Monoclinic ZrTaGe2Si2 from first principles

ZrTaGe2Si2 was derived from ZrTiGe2Si2 (C2/m; itself made from TiSi2 by substitution) by replacing Ti by Ta.

Method
Structure relaxed by PBEsol in a DFT program. Relaxed separately: the machine-learned potential PET-OMAD-S.

Computing times, on virtual CPUs of a shared AMD EPYC server
Method | k-points | One run
PBEsol | 12×12×6 | 70 s on 1 CPU
r2SCAN | 12×12×6 | 1.8 min on 1 CPU
HSE06 | 10×10×5 | 67 s on 6 CPUs
PET-OMAD-S | n/a | under 1 s on 1 CPU
One run is the wall time to compute the 6-atom cell from scratch, at fixed geometry with those k-points, plus any analysis of its bands, orbitals and charges, which differs between methods.

The plasma energy is the unscreened one, from the bands' slopes on the Fermi surface, which was sampled on a fine grid of its own, and not on the k-mesh. It is not the plasmon's energy, which is shifted by transitions between bands. Among metals that have been measured, Drude fits to optical data mostly come within 10% of such values for simple and noble metals. They are up to about 40% lower for transition metals and their compounds, and lower still for strongly correlated ones. The mean over directions is a root mean square. Spin-orbit coupling can matter with Ta: in tests on metals with 5d elements, it lowered the plasma energy by 5% typically and 17% at most. The resistivity is only the part that phonons cause in a perfect, ordered crystal, by the Boltzmann equation with harmonic phonons and no thermal expansion. In tests, half of 74 compounds measured 1.1 to 2 times r2SCAN's value, or 1.2 to 2.1 times PBEsol's, in part from their defects. A quarter measured more, carbides often several times as much, and a few about a third less than was computed. Spin-orbit coupling is left out, and can matter with Ta: in tests with Ta, W, Re, Ir and Pt, leaving it out put the resistivity 4 to 36% low. The mean over directions is the inverse of the mean conductivity, and is near a polycrystal's value.

Structure
The crystal is monoclinic (C2/m). Its primitive cell in extended XYZ format, in Å:
6
Lattice="4.5815 -1.6754 0.0471 4.5815 1.6754 0.0471 -2.5328 0 6.2906" pbc="T T T"
Si 1.37 0 4.315
Si 5.261 0 2.07
Ta 0 0 0
Ge 4.021 0 5.321
Ge 2.609 0 1.064
Zr -1.266 0 3.145

Properties
Formation energy (eV/atom): PBEsol gives −0.369, PET-OMAD-S gives −0.375
Volume per atom (Å³): PBEsol gives 16.16, PET-OMAD-S gives 16.18
Resistivity from phonons at 300 K (mean over directions), in μΩ cm: PBEsol gives 27.6
Drude plasma energy (mean over directions), in eV: PBEsol gives 5.12

It has no band gap in PBEsol. It has none in HSE06 either. r2SCAN in a DFT program disagrees on the formation energy, giving −0.229 eV/atom.

Stability
At 0 K, PBEsol finds no imaginary vibration in a supercell of 192 atoms, though r2SCAN in a DFT program finds an imaginary vibration in a supercell of 192 atoms, which may only come from too few k-points.